Crystal record: MgZn3Se4 (P-43m)

This crystal was built from ZnSe (F-43m) by replacing 25% of the Zn by Mg in an ordered pattern.

Method
VASP relaxed the cell in PBE, with PBE PAW potentials (Mg, Zn, Se), a 450 eV cutoff, Gaussian smearing of 0.02 eV. That geometry also served for the hybrid HSE06@PBE (GPAW). A copy was also relaxed with the machine-learned potential PET-OMAD-S.

Computing times, on virtual CPUs of a shared server
Method | k-points | One run
PBE (VASP) | 5×5×5 | not given
HSE06@PBE (GPAW) | 3×3×3 | 2.1 min on 2 CPUs
PET-OMAD-S | n/a | under 1 s on 1 CPU
One run is the wall time to compute the 8-atom cell from scratch, at fixed geometry with those k-points, plus any analysis of its bands, orbitals and charges, which differs between methods.

Structure
The crystal is cubic (P-43m). Its primitive cell in POSCAR format:
MgZn3Se4
1.0
0 -5.8017 0
0 0 5.8017
-5.8017 0 0
Mg Zn Se
1 3 4
Direct
0 0 0
0 0.5 0.5
0.5 0 0.5
0.5 0.5 0
0.7443 0.2557 0.7443
0.7443 0.7443 0.2557
0.2557 0.2557 0.2557
0.2557 0.7443 0.7443

Mg has 4 Se at 2.57 Å; Zn has 4 Se at 2.49 Å.

Stability
At 0 K, PBE finds no imaginary vibration at the zone centre. Its PBE energy of mixing from ZnSe and MgSe in the F-43m structure is +10 meV/atom.

Properties
Property | Method and value
Band gap (eV) | PBE gives 1.42, HSE06@PBE gives 2.36
Formation energy (eV/atom) | PBE gives −0.834, PET-OMAD-S gives −0.796
Volume per atom (Å³) | PBE gives 24.41, PET-OMAD-S gives 23.29
Mean static permittivity | PBE gives 10.0
Bulk modulus (GPa) | PBE gives 53, PET-OMAD-S gives 57
Harmonic-mean electron mass (m_e) | PBE gives 0.116
Harmonic-mean hole mass (m_e) | PBE gives 0.28
Long-wavelength refractive index | PBE gives 2.56
Shear modulus (GPa) | PBE gives 23, PET-OMAD-S gives 23

In PBE the gap is direct in this ordered cell; the valence edge is mainly Se p; the conduction edge is mainly Zn s and Se s.